Relaxed structures from a DFT study of F on O's site in LiNbO3 (R3c)

They can include metastable forms and reference structures, such as a clean host or a free molecule. Learned potentials proposed many of the starting structures, and made any amorphous part.

A periodic cell (FLi16Nb16O47, charge +1), relaxed in r2SCAN:
80
Lattice="-5.1376 -8.8986 0 -10.2753 0 0 -5.1376 -2.9662 -9.2559" pbc="T T T"
Li -12.817 -7.396 -9.243
Li -7.764 -7.427 -9.242
Li -10.275 -2.96 -9.229
Nb -15.455 -6.022 -8.609
Nb -10.266 -5.919 -8.561
Nb -17.993 -10.378 -8.543
Nb -12.835 -10.379 -8.539
O -14.519 -10.559 -7.666
O -17.305 -8.838 -7.668
O -12.153 -8.848 -7.656
O -14.43 -7.291 -7.665
O -9.267 -7.285 -7.68
O -11.937 -6.141 -7.67
O -14.664 -4.433 -7.676
O -9.601 -4.387 -7.665
O -11.859 -2.841 -7.671
O -6.7 -2.843 -7.656
O -9.398 -10.549 -7.643
O -6.804 -6.094 -7.647
Li -10.26 -8.868 -6.975
Li -15.422 -8.91 -6.908
Li -12.741 -4.498 -6.938
Li -7.739 -4.436 -6.921
Nb -5.042 -3.158 -6.383
Nb -12.842 -7.419 -6.228
Nb -7.721 -7.417 -6.229
Nb -10.277 -2.947 -6.238
F -11.012 -10.361 -5.366
O -16.109 -10.317 -5.356
O -13.842 -8.783 -5.359
O -8.74 -8.795 -5.372
O -13.519 -5.877 -5.36
O -11.287 -4.317 -5.369
O -6.126 -4.306 -5.362
O -8.608 -3.147 -5.351
O -16.322 -7.593 -5.35
O -11.166 -7.631 -5.337
O -8.398 -5.88 -5.348
O -13.755 -3.123 -5.334
Li -10.291 -5.891 -4.648
Li -5.133 -5.942 -4.588
Li -7.757 -1.488 -4.579
Li -2.573 -1.479 -4.614
Nb -15.417 -8.889 -3.924
Nb -10.232 -8.839 -3.884
Nb -12.827 -4.447 -3.91
Nb -7.715 -4.443 -3.915
O -11.925 -9.089 -3.062
O -4.147 -1.365 -3.061
O -6.816 -9.083 -3.039
O -14.735 -7.356 -3.041
O -9.543 -7.356 -2.991
O -11.837 -5.823 -3.048
O -6.714 -5.804 -3.049
O -9.39 -4.627 -3.034
O -4.238 -4.633 -3.048
O -12.15 -2.918 -3.022
O -7.025 -2.902 -3.048
O -9.277 -1.35 -3.046
Li -12.853 -7.418 -2.31
Li -7.649 -7.413 -2.269
Li -5.134 -2.966 -2.322
Li -10.262 -2.939 -2.343
Nb -10.267 -5.939 -1.601
Nb -5.138 -5.915 -1.614
Nb -7.705 -1.479 -1.606
Nb -2.57 -1.472 -1.604
O -13.526 -8.831 -0.733
O -8.392 -8.837 -0.722
O -11.267 -7.282 -0.723
O -6.151 -7.28 -0.74
O -13.75 -6.115 -0.717
O -8.615 -6.087 -0.696
O -10.998 -4.387 -0.719
O -5.821 -4.381 -0.737
O -8.704 -2.844 -0.736
O -3.563 -2.843 -0.735
O -6.036 -1.652 -0.719
O -11.173 -1.647 -0.707
Li -15.425 -8.87 -0.095

A periodic cell (FLi16Nb16O47, atomic moments summing to 0.9 μB), relaxed in r2SCAN:
80
Lattice="-5.1376 -8.8986 0 -10.2753 0 0 -5.1376 -2.9662 -9.2559" pbc="T T T"
Li -15.414 -11.833 -9.245
Li -12.83 -7.392 -9.241
Li -7.753 -7.437 -9.236
Nb -17.966 -10.409 -8.596
Nb -15.43 -6.029 -8.631
Nb -10.272 -5.913 -8.554
Nb -12.84 -10.379 -8.533
O -14.528 -10.565 -7.665
O -9.406 -10.569 -7.65
O -14.409 -7.323 -7.678
O -9.29 -7.288 -7.682
O -11.946 -6.138 -7.667
O -9.592 -4.394 -7.651
O -11.859 -2.864 -7.672
O -6.723 -2.849 -7.655
O -17.34 -8.858 -7.637
O -12.14 -8.859 -7.643
O -6.825 -6.107 -7.632
O -14.701 -4.469 -7.603
Li -10.237 -8.874 -6.976
Li -15.434 -8.912 -6.934
Li -12.766 -4.505 -6.932
Li -7.712 -4.45 -6.926
Nb -5.023 -3.113 -6.406
Nb -7.693 -7.407 -6.279
Nb -12.859 -7.423 -6.228
Nb -10.291 -2.948 -6.233
O -16.123 -10.32 -5.353
O -13.853 -8.789 -5.357
O -8.773 -8.773 -5.362
O -13.529 -5.88 -5.353
O -11.293 -4.328 -5.365
F -11.056 -10.352 -5.34
O -16.318 -7.596 -5.345
O -11.185 -7.621 -5.33
O -8.414 -5.883 -5.338
O -6.156 -4.264 -5.333
O -13.746 -3.126 -5.324
O -8.634 -3.136 -5.336
Li -10.288 -5.898 -4.656
Li -7.731 -10.358 -4.635
Li -5.142 -5.914 -4.611
Li -7.764 -1.491 -4.56
Nb -7.689 -4.474 -3.967
Nb -15.426 -8.881 -3.92
Nb -10.22 -8.842 -3.901
Nb -12.832 -4.446 -3.906
O -11.939 -9.079 -3.06
O -4.156 -1.379 -3.062
O -9.286 -1.349 -3.052
O -6.827 -9.083 -3.037
O -14.731 -7.36 -3.03
O -9.554 -7.377 -2.971
O -11.847 -5.827 -3.049
O -6.706 -5.82 -3.042
O -9.394 -4.632 -3.023
O -4.245 -4.635 -3.046
O -12.146 -2.923 -3.016
O -7.059 -2.912 -3.007
Li -10.245 -2.945 -2.362
Li -12.837 -7.423 -2.311
Li -7.663 -7.416 -2.264
Li -5.148 -2.975 -2.337
Nb -10.242 -5.897 -1.632
Nb -5.151 -5.916 -1.607
Nb -7.675 -1.49 -1.641
Nb -2.579 -1.482 -1.602
O -13.539 -8.835 -0.733
O -8.399 -8.842 -0.721
O -11.286 -7.257 -0.698
O -6.151 -7.293 -0.733
O -13.764 -6.105 -0.713
O -8.603 -6.098 -0.695
O -11.017 -4.397 -0.699
O -5.834 -4.381 -0.733
O -3.569 -2.853 -0.73
O -8.716 -2.809 -0.71
O -11.189 -1.644 -0.703
O -6.024 -1.647 -0.714
Li -15.418 -8.878 -0.115

A periodic cell (FLi38Nb38O113, charge +1), relaxed in r2SCAN:
190
Lattice="7.7065 10.3818 4.6279 12.8441 -1.4831 -4.6279 -5.1376 11.8649 -4.6279" pbc="T T T"
O 8.438 8.91 -7.686
O 6.146 10.499 -7.665
O 8.586 11.684 -7.649
Li 7.726 13.363 -6.971
Li 5.116 8.904 -6.925
Li 10.353 8.86 -6.936
Nb 7.802 10.182 -6.394
Nb 10.285 5.928 -6.222
Nb 2.571 10.377 -6.229
Nb 10.267 14.825 -6.231
O 12.162 3.025 -5.351
O 9.289 4.568 -5.351
O 6.823 5.752 -5.353
O 4.471 7.479 -5.357
O 9.59 7.482 -5.371
O 6.729 9.03 -5.364
O 11.846 9.022 -5.357
O 4.254 10.203 -5.361
O 9.372 10.22 -5.359
F 6.967 11.878 -5.378
O 12.159 11.926 -5.35
O 9.241 13.442 -5.377
O 4.15 13.456 -5.353
O 6.822 14.607 -5.351
O 11.937 14.637 -5.354
O 11.851 17.909 -5.353
O 11.956 5.755 -5.344
O 1.579 9.018 -5.348
O -0.891 10.207 -5.346
O 1.886 11.922 -5.348
O 9.586 16.356 -5.341
Li 10.281 2.965 -4.612
Li 2.579 7.416 -4.609
Li 7.714 7.401 -4.592
Li 12.855 7.419 -4.612
Li -0.004 11.867 -4.611
Li 5.107 11.854 -4.586
Li 10.266 11.863 -4.618
Li 7.697 16.331 -4.624
Li 12.812 16.291 -4.622
Nb 15.371 17.676 -4.002
Nb 10.279 0 -3.913
Nb 7.709 4.444 -3.911
Nb 12.846 4.448 -3.91
Nb 0.012 8.908 -3.903
Nb 5.135 8.898 -3.913
Nb 10.282 8.888 -3.91
Nb -2.57 13.341 -3.913
Nb 2.56 13.331 -3.927
Nb 12.841 13.342 -3.908
Nb 7.755 13.415 -3.887
Nb 10.28 17.794 -3.91
O 5.832 10.449 -3.061
O 3.57 11.987 -3.051
O 8.696 11.982 -3.07
O 6.055 13.158 -3.074
O 8.607 -0.181 -3.033
O 5.82 1.539 -3.036
O 10.975 1.528 -3.03
O 3.562 3.086 -3.033
O 8.711 3.079 -3.036
O 13.841 3.08 -3.043
O 6.035 4.266 -3.034
O 11.177 4.261 -3.027
O 3.258 5.991 -3.037
O 8.394 5.984 -3.037
O 13.533 5.987 -3.034
O 0.998 7.539 -3.035
O 6.137 7.54 -3.045
O 11.27 7.53 -3.037
O -1.668 8.708 -3.04
O 3.468 8.723 -3.036
O 8.6 8.716 -3.049
O 13.739 8.718 -3.039
O 0.691 10.45 -3.033
O 10.958 10.438 -3.045
O 16.103 10.438 -3.038
O -1.578 11.984 -3.036
O 13.837 11.985 -3.036
O 0.894 13.173 -3.035
O 11.163 13.175 -3.042
O 16.31 13.165 -3.045
O -1.892 14.878 -3.032
O 3.263 14.883 -3.042
O 8.436 14.894 -3.009
O 13.532 14.894 -3.049
O 0.994 16.427 -3.043
O 6.154 16.424 -3.048
O 11.28 16.435 -3.039
O 16.404 16.422 -3.049
O 3.468 17.613 -3.041
O 8.604 17.615 -3.032
O 13.75 17.628 -3.04
O 10.96 19.337 -3.035
Li 7.706 1.48 -2.302
Li 0.004 5.932 -2.297
Li 5.143 5.932 -2.298
Li 10.279 5.925 -2.293
Li 15.418 5.928 -2.297
Li 2.577 10.386 -2.292
Li 7.713 10.382 -2.321
Li 12.845 10.379 -2.298
Li -0.007 14.831 -2.298
Li 5.162 14.821 -2.313
Li 10.307 14.839 -2.269
Li 15.414 14.814 -2.288
Li 7.712 19.288 -2.298
Nb 0.001 2.967 -1.599
Nb 5.136 2.964 -1.597
Nb 10.273 2.955 -1.602
Nb 2.572 7.41 -1.594
Nb 7.71 7.415 -1.598
Nb 12.853 7.415 -1.596
Nb 17.982 7.411 -1.599
Nb 0.004 11.87 -1.592
Nb 5.153 11.864 -1.608
Nb 10.275 11.863 -1.604
Nb 15.418 11.859 -1.597
Nb 2.595 16.256 -1.642
Nb 7.706 16.344 -1.577
Nb 12.852 16.307 -1.594
Nb 5.141 20.763 -1.596
O 1.879 0.051 -0.715
O 4.14 1.604 -0.715
O 1.672 2.781 -0.716
O 6.818 2.783 -0.724
O 4.453 4.502 -0.72
O 9.606 4.491 -0.716
O 1.579 6.051 -0.721
O 6.712 6.054 -0.725
O 11.853 6.051 -0.728
O 4.248 7.234 -0.718
O 9.385 7.227 -0.721
O 14.527 7.23 -0.72
O 17.304 8.949 -0.717
O 1.895 8.96 -0.725
O 7.025 8.958 -0.73
O 12.164 8.955 -0.724
O 4.155 10.512 -0.729
O 9.281 10.502 -0.735
O 14.422 10.5 -0.723
O 19.553 10.503 -0.73
O 1.681 11.691 -0.722
O 6.824 11.692 -0.733
O 11.948 11.685 -0.726
O 17.094 11.681 -0.715
O 4.469 13.416 -0.747
O 9.596 13.41 -0.73
O 14.736 13.403 -0.725
O 1.58 14.949 -0.729
O 6.721 14.957 -0.731
O 11.856 14.951 -0.723
O 4.246 16.142 -0.729
O 9.386 16.147 -0.715
O 1.87 17.836 -0.74
O 7.015 17.871 -0.717
O 4.146 19.388 -0.737
O 1.682 20.582 -0.723
Li 2.566 4.445 0.017
Li 7.709 4.451 0.001
Li 5.143 8.899 0.015
Li 10.275 8.897 0.012
Li 15.416 8.896 0.018
Li 2.582 13.345 0.018
Li 12.847 13.344 0.018
Li 7.713 13.351 0.015
Li 5.151 17.799 0.021
Nb 5.137 5.929 0.716
Nb 10.288 5.932 0.717
Nb 2.573 10.379 0.716
Nb 7.71 10.382 0.711
Nb 12.844 10.38 0.716
Nb 5.144 14.824 0.714
Nb 10.274 14.83 0.72
O 3.461 5.74 1.603
O 5.823 7.465 1.594
O 10.967 7.469 1.593
O 3.568 9.017 1.591
O 8.707 9.023 1.584
O 13.843 9.02 1.593
O 6.035 10.198 1.59
O 11.169 10.199 1.595
O 8.391 11.923 1.588
O 6.132 13.463 1.585
O 8.598 14.653 1.592
O 5.821 16.37 1.591
Li 7.716 7.418 2.289
Li 5.144 11.859 2.328
Li 10.273 11.863 2.329
Li 7.693 10.391 4.565

A periodic cell (FLi38Nb38O113, atomic moments summing to 0.9 μB), relaxed in r2SCAN:
190
Lattice="7.7065 10.3818 4.6279 12.8441 -1.4831 -4.6279 -5.1376 11.8649 -4.6279" pbc="T T T"
O 6.134 10.506 -7.661
O 8.585 11.684 -7.662
O 8.434 8.859 -7.591
Li 7.733 13.37 -6.987
Li 5.133 8.901 -6.933
Li 10.361 8.85 -6.934
Nb 7.817 10.206 -6.398
Nb 10.262 5.925 -6.247
Nb 2.57 10.386 -6.241
Nb 10.266 14.827 -6.247
O 12.161 3.026 -5.366
O 9.286 4.562 -5.351
O 6.824 5.759 -5.361
O 11.953 5.753 -5.365
O 4.455 7.481 -5.354
O 9.602 7.474 -5.362
O 1.579 9.019 -5.366
O 11.857 9.02 -5.364
O 6.692 9.054 -5.351
O -0.883 10.213 -5.356
O 4.235 10.219 -5.352
O 1.877 11.926 -5.364
O 12.152 11.921 -5.36
O 4.148 13.46 -5.365
O 9.231 13.451 -5.387
O 11.929 14.641 -5.356
O 9.584 16.363 -5.355
O 11.847 17.915 -5.361
O 9.392 10.237 -5.341
F 6.95 11.905 -5.347
O 6.818 14.627 -5.35
Li 10.282 2.968 -4.616
Li 2.584 7.429 -4.61
Li 7.71 7.425 -4.62
Li 12.85 7.417 -4.622
Li 0 11.873 -4.616
Li 5.11 11.86 -4.585
Li 10.268 11.88 -4.623
Li 7.701 16.333 -4.631
Li 12.806 16.295 -4.623
Nb 15.383 17.697 -4.001
Nb 10.281 -0.002 -3.921
Nb 7.712 4.451 -3.922
Nb 12.845 4.469 -3.937
Nb 0.02 8.91 -3.916
Nb 5.16 8.901 -3.936
Nb 10.282 8.905 -3.922
Nb -2.566 13.341 -3.93
Nb 2.563 13.34 -3.93
Nb 12.862 13.345 -3.926
Nb 7.749 13.417 -3.892
Nb 10.276 17.799 -3.925
O 13.839 3.095 -3.062
O 8.602 8.719 -3.053
O 3.566 11.988 -3.051
O 8.694 11.99 -3.071
O 6.053 13.169 -3.068
O 11.169 13.17 -3.056
O 16.312 13.168 -3.05
O 3.264 14.876 -3.052
O 0.996 16.427 -3.056
O 6.151 16.43 -3.054
O 16.449 16.396 -3.069
O 8.601 -0.177 -3.048
O 5.826 1.545 -3.045
O 10.976 1.535 -3.039
O 3.568 3.088 -3.048
O 8.706 3.084 -3.044
O 6.035 4.274 -3.046
O 11.177 4.266 -3.04
O 3.264 5.991 -3.042
O 8.399 5.987 -3.042
O 13.532 5.997 -3.044
O 1.003 7.539 -3.049
O 6.14 7.538 -3.048
O 11.271 7.54 -3.045
O -1.655 8.713 -3.045
O 3.471 8.724 -3.047
O 13.74 8.729 -3.045
O 10.97 10.439 -3.043
O 16.106 10.442 -3.043
O 0.697 10.451 -3.045
O 5.822 10.453 -3.044
O -1.579 11.982 -3.044
O 13.841 11.984 -3.041
O 0.889 13.173 -3.048
O -1.892 14.888 -3.045
O 8.44 14.902 -3.017
O 13.531 14.887 -3.044
O 11.265 16.436 -3.048
O 3.467 17.616 -3.048
O 8.597 17.621 -3.046
O 13.716 17.631 -3.037
O 10.957 19.339 -3.046
Li 7.709 1.484 -2.308
Li 0.018 5.935 -2.308
Li 5.146 5.937 -2.305
Li 10.283 5.932 -2.306
Li 15.415 5.932 -2.303
Li 2.584 10.382 -2.304
Li 7.713 10.386 -2.334
Li 12.85 10.386 -2.301
Li -0.006 14.833 -2.304
Li 5.156 14.826 -2.316
Li 10.316 14.838 -2.281
Li 15.421 14.824 -2.31
Li 7.713 19.29 -2.307
Nb 0.005 2.978 -1.618
Nb 5.139 2.97 -1.609
Nb 10.275 2.961 -1.615
Nb 2.586 7.43 -1.614
Nb 7.711 7.419 -1.608
Nb 12.847 7.424 -1.611
Nb 17.983 7.414 -1.609
Nb 0.009 11.874 -1.602
Nb 5.152 11.865 -1.614
Nb 10.284 11.874 -1.619
Nb 15.422 11.866 -1.607
Nb 2.587 16.287 -1.633
Nb 7.709 16.347 -1.588
Nb 12.863 16.339 -1.623
Nb 5.154 20.764 -1.613
O 1.879 0.056 -0.725
O 4.145 1.609 -0.726
O 1.674 2.786 -0.731
O 6.819 2.79 -0.736
O 4.454 4.509 -0.734
O 9.601 4.499 -0.729
O 1.583 6.064 -0.739
O 6.719 6.056 -0.73
O 11.853 6.059 -0.736
O 4.253 7.239 -0.725
O 9.387 7.237 -0.728
O 14.521 7.239 -0.73
O 1.893 8.966 -0.73
O 7.026 8.96 -0.737
O 12.162 8.963 -0.732
O 17.306 8.959 -0.727
O 4.156 10.514 -0.728
O 9.285 10.51 -0.744
O 14.424 10.505 -0.732
O 19.556 10.509 -0.742
O 1.682 11.696 -0.727
O 6.825 11.698 -0.735
O 11.952 11.696 -0.732
O 17.094 11.691 -0.726
O 4.467 13.418 -0.75
O 9.598 13.413 -0.741
O 14.734 13.409 -0.736
O 1.567 14.933 -0.741
O 6.727 14.959 -0.74
O 11.851 14.966 -0.738
O 4.253 16.142 -0.736
O 9.383 16.159 -0.72
O 1.849 17.799 -0.709
O 7.013 17.875 -0.73
O 4.146 19.414 -0.729
O 1.677 20.584 -0.728
Li 2.566 4.454 0.003
Li 7.711 4.45 0.001
Li 5.145 8.902 0.011
Li 10.275 8.906 0.004
Li 15.417 8.902 0.008
Li 2.583 13.352 0.007
Li 7.72 13.356 0.009
Li 12.848 13.363 0.001
Li 5.153 17.805 0.021
Nb 5.14 5.931 0.707
Nb 10.284 5.929 0.702
Nb 2.575 10.384 0.707
Nb 7.714 10.388 0.698
Nb 12.849 10.389 0.703
Nb 5.145 14.832 0.701
Nb 10.295 14.84 0.699
O 3.465 5.748 1.594
O 5.829 7.467 1.588
O 10.96 7.47 1.59
O 3.564 9.02 1.583
O 8.708 9.024 1.573
O 13.837 9.023 1.578
O 6.04 10.2 1.582
O 11.172 10.211 1.582
O 8.399 11.922 1.581
O 6.136 13.465 1.57
O 8.611 14.65 1.575
O 5.844 16.359 1.582
Li 7.727 7.423 2.269
Li 5.147 11.865 2.324
Li 10.279 11.868 2.323
Li 7.701 10.387 4.514

A periodic cell (FLi16Nb16O47, charge +1), relaxed in HSE06:
80
Lattice="-5.1376 -8.8986 0 -10.2753 0 0 -5.1376 -2.9662 -9.2559" pbc="T T T"
Nb -15.449 -6.019 -8.596
Nb -10.266 -5.92 -8.552
Nb -17.99 -10.377 -8.534
Nb -12.834 -10.381 -8.53
O -14.475 -10.602 -7.659
O -17.357 -8.858 -7.661
O -14.419 -7.241 -7.665
O -9.254 -7.231 -7.675
O -11.898 -6.177 -7.665
O -14.726 -4.433 -7.655
O -9.652 -4.407 -7.66
O -11.847 -2.787 -7.666
O -6.69 -2.795 -7.654
O -9.355 -10.59 -7.641
O -12.201 -8.869 -7.649
O -6.757 -6.136 -7.645
Li -10.255 -8.867 -7.005
Li -12.739 -4.499 -6.967
Li -7.739 -4.44 -6.95
Li -15.42 -8.913 -6.936
Nb -5.047 -3.159 -6.38
Nb -12.839 -7.423 -6.219
Nb -7.723 -7.418 -6.219
Nb -10.278 -2.949 -6.229
F -10.969 -10.372 -5.363
O -16.054 -10.338 -5.35
O -13.856 -8.727 -5.354
O -8.755 -8.737 -5.361
O -13.465 -5.898 -5.357
O -11.3 -4.267 -5.363
O -6.135 -4.259 -5.368
O -11.207 -7.663 -5.328
O -16.367 -7.634 -5.342
O -8.346 -5.897 -5.346
O -13.802 -3.161 -5.335
O -8.65 -3.185 -5.342
Li -10.289 -5.885 -4.672
Li -7.715 -10.376 -4.643
Li -15.407 -5.946 -4.613
Li -7.762 -1.485 -4.601
Nb -15.418 -8.89 -3.913
Nb -10.236 -8.831 -3.872
Nb -12.828 -4.448 -3.903
Nb -7.714 -4.442 -3.906
O -11.887 -9.12 -3.054
O -4.138 -1.306 -3.055
O -6.775 -9.12 -3.032
O -14.786 -7.375 -3.035
O -9.599 -7.366 -2.98
O -11.826 -5.764 -3.035
O -6.703 -5.749 -3.043
O -9.344 -4.662 -3.024
O -4.196 -4.674 -3.042
O -12.203 -2.935 -3.023
O -7.075 -2.92 -3.044
O -9.268 -1.299 -3.038
Li -5.131 -2.965 -2.352
Li -10.263 -2.94 -2.37
Li -12.853 -7.415 -2.333
Li -7.65 -7.411 -2.296
Nb -10.267 -5.931 -1.584
Nb -5.139 -5.917 -1.605
Nb -7.705 -1.479 -1.598
Nb -2.571 -1.473 -1.596
O -8.34 -8.855 -0.719
O -13.475 -8.85 -0.728
O -11.277 -7.227 -0.718
O -6.161 -7.23 -0.736
O -13.792 -6.15 -0.709
O -8.656 -6.124 -0.688
O -10.935 -4.394 -0.703
O -5.769 -4.4 -0.732
O -8.714 -2.79 -0.728
O -3.577 -2.789 -0.73
O -11.215 -1.685 -0.702
O -6.078 -1.691 -0.711
Li -15.425 -8.872 -0.132
Li -10.274 -8.892 0
Li -2.624 -4.461 -0.015
Li -7.676 -4.431 -0.013

A periodic cell (FLi16Nb16O47, net moment 1 μB), relaxed in HSE06:
80
Lattice="-5.1376 -8.8986 0 -10.2753 0 0 -5.1376 -2.9662 -9.2559" pbc="T T T"
Nb -17.964 -10.403 -8.585
Nb -15.426 -6.038 -8.625
Nb -10.271 -5.915 -8.551
Nb -12.837 -10.382 -8.529
O -14.484 -10.602 -7.661
O -9.36 -10.619 -7.65
O -14.389 -7.274 -7.675
O -9.282 -7.238 -7.679
O -11.903 -6.166 -7.662
O -11.85 -2.808 -7.669
O -6.711 -2.804 -7.654
O -17.39 -8.883 -7.633
O -12.186 -8.883 -7.642
O -6.796 -6.16 -7.617
O -9.644 -4.414 -7.65
O -14.781 -4.486 -7.549
Li -15.431 -8.911 -6.96
Li -10.229 -8.876 -7.006
Li -12.768 -4.505 -6.957
Li -7.712 -4.456 -6.95
Nb -5.031 -3.124 -6.399
Nb -7.693 -7.392 -6.274
Nb -12.856 -7.425 -6.226
Nb -10.29 -2.949 -6.23
O -16.071 -10.341 -5.353
O -13.863 -8.733 -5.351
O -8.781 -8.714 -5.357
O -11.304 -4.275 -5.362
F -11.009 -10.356 -5.335
O -16.368 -7.636 -5.336
O -11.225 -7.647 -5.324
O -13.477 -5.903 -5.349
O -8.359 -5.895 -5.327
O -6.178 -4.215 -5.319
O -13.795 -3.159 -5.322
O -8.678 -3.169 -5.327
Li -7.733 -10.353 -4.663
Li -10.283 -5.888 -4.679
Li -5.143 -5.917 -4.633
Li -7.768 -1.487 -4.582
Nb -7.686 -4.467 -3.956
Nb -15.426 -8.884 -3.915
Nb -10.222 -8.833 -3.897
Nb -12.833 -4.444 -3.905
O -11.892 -9.109 -3.054
O -4.143 -1.318 -3.058
O -6.782 -9.117 -3.03
O -14.784 -7.381 -3.028
O -9.608 -7.388 -2.967
O -11.839 -5.769 -3.042
O -6.697 -5.76 -3.034
O -9.348 -4.676 -3.01
O -4.201 -4.671 -3.039
O -12.196 -2.94 -3.017
O -7.113 -2.926 -3
O -9.284 -1.299 -3.042
Li -10.242 -2.952 -2.384
Li -5.147 -2.971 -2.365
Li -12.837 -7.423 -2.334
Li -7.662 -7.412 -2.289
Nb -10.246 -5.898 -1.62
Nb -5.15 -5.918 -1.603
Nb -7.679 -1.491 -1.63
Nb -2.576 -1.479 -1.597
O -13.484 -8.851 -0.727
O -8.35 -8.86 -0.72
O -11.3 -7.209 -0.695
O -6.158 -7.243 -0.731
O -13.806 -6.138 -0.706
O -8.649 -6.131 -0.689
O -10.955 -4.422 -0.692
O -5.785 -4.404 -0.73
O -3.579 -2.797 -0.729
O -8.717 -2.748 -0.7
O -11.229 -1.682 -0.698
O -6.068 -1.685 -0.707
Li -15.412 -8.883 -0.144
Li -10.276 -8.867 -0.016
Li -2.61 -4.468 -0.005
Li -7.689 -4.426 -0.009

A periodic cell (FLi16Nb16O47, net moment 1 μB), relaxed in HSE06:
80
Lattice="-5.1376 -8.8986 0 -10.2753 0 0 -5.1376 -2.9662 -9.2559" pbc="T T T"
Nb -17.964 -10.374 -8.577
Nb -15.42 -5.978 -8.566
Nb -10.265 -5.915 -8.551
Nb -12.832 -10.384 -8.531
O -14.475 -10.598 -7.662
O -9.333 -10.6 -7.707
O -17.352 -8.858 -7.655
O -14.397 -7.276 -7.676
O -9.267 -7.243 -7.686
O -11.899 -6.165 -7.664
O -9.637 -4.414 -7.656
O -11.838 -2.793 -7.684
O -6.702 -2.804 -7.664
O -12.183 -8.878 -7.643
O -6.778 -6.154 -7.648
O -14.749 -4.512 -7.594
Li -15.421 -8.905 -6.963
Li -10.237 -8.882 -7.023
Li -12.766 -4.485 -6.96
Li -7.7 -4.449 -6.932
Nb -5.039 -3.073 -6.36
Nb -12.85 -7.421 -6.228
Nb -7.721 -7.419 -6.243
Nb -10.286 -2.948 -6.232
O -16.064 -10.334 -5.354
O -8.773 -8.75 -5.381
O -13.86 -8.727 -5.351
O -13.474 -5.9 -5.357
O -11.302 -4.272 -5.371
F -11.044 -10.341 -5.291
O -16.376 -7.632 -5.337
O -11.218 -7.648 -5.327
O -8.373 -5.924 -5.345
O -6.228 -4.267 -5.312
O -8.683 -3.171 -5.326
O -13.768 -3.142 -5.328
Li -10.285 -5.872 -4.652
Li -5.154 -5.908 -4.652
Li -7.725 -10.369 -4.649
Li -7.778 -1.488 -4.583
Nb -7.649 -4.457 -3.953
Nb -15.42 -8.885 -3.916
Nb -10.243 -8.827 -3.882
Nb -12.834 -4.438 -3.912
O -11.833 -5.757 -3.052
O -4.139 -1.306 -3.057
O -11.893 -9.109 -3.038
O -6.777 -9.114 -3.031
O -14.778 -7.379 -3.034
O -9.596 -7.379 -2.989
O -6.698 -5.771 -3.019
O -9.344 -4.681 -3.032
O -4.202 -4.665 -3.046
O -12.197 -2.933 -3.018
O -7.093 -2.925 -3.008
O -9.277 -1.299 -3.04
Li -10.248 -2.964 -2.37
Li -5.134 -2.959 -2.351
Li -12.828 -7.406 -2.326
Li -7.665 -7.408 -2.283
Nb -10.246 -5.883 -1.613
Nb -5.141 -5.918 -1.607
Nb -7.697 -1.488 -1.61
Nb -2.564 -1.476 -1.6
O -13.476 -8.856 -0.74
O -8.339 -8.856 -0.724
O -11.273 -7.216 -0.745
O -6.147 -7.237 -0.727
O -13.783 -6.134 -0.727
O -8.642 -6.128 -0.694
O -10.938 -4.407 -0.703
O -5.774 -4.405 -0.728
O -8.72 -2.779 -0.715
O -3.578 -2.788 -0.734
O -11.216 -1.686 -0.699
O -6.073 -1.69 -0.708
Li -15.405 -8.872 -0.1
Li -10.277 -8.868 -0.02
Li -2.593 -4.451 -0.009
Li -7.692 -4.436 -0.007

A periodic cell (FLi16Nb16O47, charge +1), relaxed in DD-RSH-CAM:
80
Lattice="-5.1376 -8.8986 0 -10.2753 0 0 -5.1376 -2.9662 -9.2559" pbc="T T T"
Nb -15.447 -6.018 -8.593
Nb -10.267 -5.921 -8.551
Nb -17.99 -10.378 -8.534
Nb -12.834 -10.381 -8.53
O -14.46 -10.619 -7.657
O -17.379 -8.862 -7.659
O -14.412 -7.223 -7.664
O -9.247 -7.211 -7.674
O -11.884 -6.191 -7.663
O -9.673 -4.412 -7.658
O -11.841 -2.768 -7.665
O -6.684 -2.775 -7.652
O -9.341 -10.605 -7.64
O -12.221 -8.873 -7.647
O -6.742 -6.153 -7.644
O -14.751 -4.434 -7.646
Li -10.254 -8.865 -7.014
Li -12.738 -4.501 -6.975
Li -7.741 -4.44 -6.959
Li -15.42 -8.915 -6.943
Nb -5.051 -3.156 -6.378
Nb -12.839 -7.424 -6.218
Nb -7.723 -7.418 -6.219
Nb -10.279 -2.95 -6.228
F -10.943 -10.374 -5.358
O -13.863 -8.707 -5.352
O -8.763 -8.715 -5.358
O -13.443 -5.903 -5.355
O -11.306 -4.248 -5.361
O -6.142 -4.24 -5.37
O -16.033 -10.343 -5.348
O -16.382 -7.652 -5.34
O -11.22 -7.68 -5.326
O -8.326 -5.901 -5.344
O -13.817 -3.177 -5.335
O -8.665 -3.201 -5.34
Li -7.716 -10.376 -4.652
Li -10.288 -5.882 -4.679
Li -15.407 -5.948 -4.62
Li -7.763 -1.485 -4.608
Nb -15.419 -8.892 -3.912
Nb -10.236 -8.829 -3.87
Nb -12.828 -4.448 -3.903
Nb -7.714 -4.442 -3.905
O -11.874 -9.135 -3.052
O -4.13 -1.285 -3.054
O -6.76 -9.136 -3.029
O -14.808 -7.38 -3.033
O -9.623 -7.37 -2.976
O -11.819 -5.742 -3.032
O -6.695 -5.729 -3.041
O -9.329 -4.677 -3.021
O -4.182 -4.691 -3.04
O -12.223 -2.939 -3.023
O -7.096 -2.924 -3.042
O -9.261 -1.28 -3.036
Li -5.131 -2.964 -2.36
Li -10.263 -2.939 -2.378
Li -12.854 -7.413 -2.339
Li -7.649 -7.411 -2.304
Nb -10.267 -5.93 -1.581
Nb -5.139 -5.917 -1.604
Nb -7.705 -1.479 -1.597
Nb -2.57 -1.474 -1.595
O -13.456 -8.854 -0.726
O -8.319 -8.859 -0.717
O -11.284 -7.206 -0.715
O -6.168 -7.212 -0.735
O -13.806 -6.165 -0.707
O -8.669 -6.14 -0.686
O -10.911 -4.397 -0.696
O -5.747 -4.405 -0.729
O -8.72 -2.768 -0.724
O -3.583 -2.769 -0.727
O -11.228 -1.702 -0.7
O -6.093 -1.708 -0.709
Li -15.426 -8.873 -0.143
Li -10.274 -8.893 -0.007
Li -2.624 -4.461 -0.023
Li -7.675 -4.431 -0.02
